Relaxed structures: PbS

In PbS, one S atom in 16 was replaced by Cl, As or Te. All runs used one cell of 32 atoms, in which the atoms and the lattice relaxed.

Cl substituting for S in PbS (Fm-3m), 1 in 16, relaxed in PBE (VASP):
{"group": "Im-3m", "cell": {"a": 12.05}, "sites": [["Cl", "2a", 0, 0, 0], ["Pb", "8c", 0.25, 0.25, 0.25], ["Pb", "12d", 0, 0.25, 0.5], ["Pb", "12e", 0, 0, 0.2604], ["S", "6b", 0, 0, 0.5], ["S", "24h", 0, 0.2498, 0.2498]]}

As substituting for S in PbS (Fm-3m), 1 in 16, relaxed in PBE (VASP):
{"group": "Im-3m", "cell": {"a": 12.012}, "sites": [["As", "2a", 0, 0, 0], ["Pb", "8c", 0.25, 0.25, 0.25], ["Pb", "12d", 0, 0.25, 0.5], ["Pb", "12e", 0, 0, 0.2496], ["S", "6b", 0, 0, 0.5], ["S", "24h", 0, 0.2505, 0.2505]]}

Te substituting for S in PbS (Fm-3m), 1 in 16, relaxed in PBE (VASP):
{"group": "Im-3m", "cell": {"a": 12.095}, "sites": [["Pb", "8c", 0.25, 0.25, 0.25], ["Pb", "12d", 0, 0.25, 0.5], ["Pb", "12e", 0, 0, 0.2598], ["S", "6b", 0, 0, 0.5], ["S", "24h", 0, 0.2508, 0.2508], ["Te", "2a", 0, 0, 0]]}
